Trigonal V3AgS6 from first principles

The starting structure is a calculated one from the Open Quantum Materials Database.

Our DFT code relaxed the cell in PBEsol, with our DFT code's soft PAW datasets, plane waves to 420 eV, Gaussian smearing of 0.1 eV. That geometry also served for the hybrid HSE06 (our DFT code). A copy was also relaxed with the machine-learned potential PET-OMat-S and r2SCAN (our DFT code).

Computing times, on virtual CPUs of a shared AMD EPYC server
Method | k-points | One run
PBEsol (our DFT code) | 7×7×7 | 46 s on 1 CPU
rMS-RPBEl (VASP) | 7×7×7 | not given
r2SCAN (our DFT code) | 7×7×7 | 38 s on 1 CPU
HSE06 (our DFT code) | 7×7×7 | 54 s on 8 CPUs
PET-OMat-S | n/a | under 1 s on 1 CPU
PBEsol+DMFT (w2dynamics) | 8×8×8 | not given
One run is the wall time to compute the 10-atom cell from scratch, at fixed geometry with those k-points, plus any analysis of its bands, orbitals and charges, which differs between methods. DMFT's k-points and times are for primitive cells, which can have fewer atoms, and one run covers its bands and all the iterations of its loop.

The formation energy's elemental references include the S8 molecule. HSE06 tends to make a metal's bands too wide and its moments too large, so a GGA is often nearer to measurement. The density of states is a broadened average over interpolated bands, and can be 20% or more from the value at the Fermi level itself.

data_V3AgS6
_symmetry_space_group_name_H-M 'R-3'
_symmetry_Int_Tables_number 148
_cell_length_a 5.455
_cell_length_b 5.455
_cell_length_c 20.234
_cell_angle_alpha 90
_cell_angle_beta 90
_cell_angle_gamma 120
loop_
_atom_site_label
_atom_site_fract_x
_atom_site_fract_y
_atom_site_fract_z
S1 0.0006 0.3353 0.2391
V1 0 0 0.5
V2 0 0 0.1691
Ag1 0 0 0

Formation energy (eV/atom): PBEsol gives −0.836, PET-OMat-S gives −0.764, r2SCAN gives −0.893
Volume per atom (Å³): PBEsol gives 17.38, PET-OMat-S gives 18.49, r2SCAN gives 18.27
Bulk modulus (GPa): PBEsol gives 61, PET-OMat-S gives 45
Density of states at E_F (states/eV per atom): PBEsol gives 0.55, HSE06 gives 0.42, r2SCAN gives 0.68
Shear modulus (GPa): PBEsol gives 22, PET-OMat-S gives 18
Highest phonon at Γ (cm⁻¹): PBEsol gives 460, PET-OMat-S gives 407, r2SCAN gives 442

It has no band gap in PBEsol, and the states at the Fermi level are mainly V d and S p. It has none in HSE06 either. Dynamical mean-field theory (PBEsol+DMFT in w2dynamics; U = 4.9 eV and J = 0.64 eV on V d; a static U of 3 eV on S p) describes the paramagnet at 600 K. Such results depend on U and J, and some true Mott insulators stay metals. The paramagnet is a Fermi liquid. It has a mass enhancement of 1.4 and no large unscreened d moment.

At 0 K, PBEsol finds no imaginary vibration at the zone centre, though r2SCAN finds it unstable, with imaginary vibration at the zone centre (down to 54i cm⁻¹).